Relaxed structures: Ge2SiN4

The amount of O in Ge2SiN4 was varied, by putting it in place of one N atom (site 2 of 8) in cells of 28 and 14 atoms. In each cell the atoms and the lattice relaxed.

O substituting for N (site 2 of 8) in Ge2SiN4 (Pm), 6.25% O, relaxed in PBEsol:
28
Lattice="0 -6.0566 0 7.9868 0 0.0428 4.0306 3.0283 6.9239" pbc="T T T"
N 2.596 -4.542 0.221
N 2.617 -1.514 0.172
Ge 2.624 -3.018 1.22
Ge 2.624 -0.01 1.22
Si 5.659 -3.029 1.674
Si 5.659 0.001 1.674
N 6.444 -4.542 2.13
N 6.47 -1.514 2.132
N 9.077 -3.023 2.294
N 9.077 -0.006 2.294
N 4.063 -3.014 2.365
N 4.063 -0.014 2.365
Ge 8.185 -4.542 2.735
Ge 8.2 -1.514 2.835
Si 3.778 -3.019 4.081
Si 3.778 -0.009 4.081
N 2.954 -1.514 4.543
N 3.035 1.514 4.553
O 7.922 1.514 4.584
N 8.016 -1.514 4.668
N 5.339 -2.999 4.863
N 5.339 -0.029 4.863
Ge 6.303 -1.514 5.334
Ge 6.199 1.514 5.311
Ge 9.502 -1.514 5.792
Ge 9.552 1.514 5.81
N 9.584 -3.007 6.861
N 9.584 -0.022 6.861

O substituting for N (site 2 of 8) in Ge2SiN4 (Pm), 12.5% O, spin-polarized, relaxed in PBEsol:
14
Lattice="0 -3.0263 0 -8.0238 0 -0.2269 -4.2074 0 -7.0985" pbc="T T T"
N -9.609 -1.513 -7.107
Ge -9.557 0 -6.052
Si -6.467 0 -5.466
N -5.738 -1.513 -4.925
N -8.112 0 -4.899
N -3.081 0 -4.787
Ge -3.995 -1.513 -4.346
Si -8.368 0 -3.158
N -9.128 -1.513 -2.725
O -4.304 -1.513 -2.573
N -6.843 0 -2.263
Ge -5.936 -1.513 -1.798
Ge -2.419 -1.513 -1.111
N -2.062 0 -0.067
